Crystal record: GdCu4Al8 (I4/mmm)

The starting structure is Materials Project mp-973553.

VASP relaxed the atoms and the lattice in PBE+U, with PBE PAW potentials (Al, Cu, Gd), a 520 eV cutoff, Gaussian smearing of 0.1 eV, U = 6 eV on Gd f and 5×5×2 k-points along the computed cell's own vectors. The spins are collinear and spin–orbit coupling is left out, so no moment has an orbital part. An atom's moment is the part within a sphere round it, so the atoms' moments needn't add up to the cell's. In a test, a search of spin orders like the one below ended with antiparallel spins for three in four known antiferromagnets, and with parallel ones for seven in eight ferromagnets.

Computing times, on virtual CPUs of a shared Intel Xeon server
Method | k-points | Work | Runs | Total CPU time
PBE+U (VASP) | 5×5×2 | 1 cell of 26 atoms, relaxed | 9 | 22 h
A total includes any relaxation, mostly from another method's geometry, and further runs for band edges, spin states, other properties or references, whose cells and meshes can differ.

The PBE+U formation energy is against the pure elements, each relaxed by the same method, and has no fitted corrections. In a test on known compounds, such values lay typically 0.05 eV per atom from measured enthalpies, and over 0.18 in one case of ten. It doesn't show whether the crystal is stable against other compounds.

The crystal is tetragonal (I4/mmm). Its 26-atom cell in POSCAR format:
GdCu4Al8
1.0
-2.5746 0 4.4278
2.5438 -4.4317 4.4416
7.6623 8.8634 4.4553
Al Cu Gd
16 8 2
Direct
0.3906 0.2189 0.1094
0.8906 0.2189 0.3906
0.8257 0.3486 0.1743
0.3257 0.3486 0.3257
0.1743 0.6514 0.1743
0.6743 0.6514 0.3257
0.1094 0.7811 0.3906
0.6094 0.7811 0.1094
0.8906 0.2189 0.6094
0.3906 0.2189 0.8906
0.3257 0.3486 0.6743
0.8257 0.3486 0.8257
0.6743 0.6514 0.6743
0.1743 0.6514 0.8257
0.6094 0.7811 0.8906
0.1094 0.7811 0.6094
0.25 0 0.25
0.75 0 0.25
0 0.5 0
0.5 0.5 0
0.75 0 0.75
0.25 0 0.75
0.5 0.5 0.5
0 0.5 0.5
0 0 0
0.5 0 0.5

Spin moments in μB, in the same order of atoms:
PBE+U: 0.00 0.00 0.00 0.00 0.00 0.00 0.00 0.00 0.00 0.00 0.00 0.00 0.00 0.00 0.00 0.00 0.00 0.00 0.00 0.00 0.00 0.00 0.00 0.00 6.93 −6.93

Property | Method and value
Net spin moment of the 26-atom cell | PBE+U gives 0.00 μB
Formation energy | PBE+U gives −0.303 eV/atom
Volume | PBE+U gives 15.48 Å³ per atom

In PBE+U the state given has antiparallel spins that cancel, and no gap or one of under 0.1 eV. Its spins started with sizes of 7 μB on Gd. The cell was doubled to hold this order. The crystal was first relaxed from a start with parallel spins, and two other patterns of signs were then tried at that geometry. The lower lay 2 meV per atom of Gd below the first state, so it was relaxed in its turn and is the one given. The first had parallel spins, with a net moment of 14.24 μB for this cell. So small a difference leaves the true order open. The relaxation kept the symmetry of the atoms and their starting spins. Any distortions of under 0.02 Å were then averaged out. The crystal started in the space group C2/m and ended in I4/mmm. That change may belong to this one state at 0 K, and need not be seen in a sample.

The measured lattice constant a is 8.751 Å (Uhlířová et al., 2009), while PBE+U gives 8.863 Å. The measured lattice constant c is 5.148 Å (Uhlířová et al., 2009), while PBE+U gives 5.122 Å.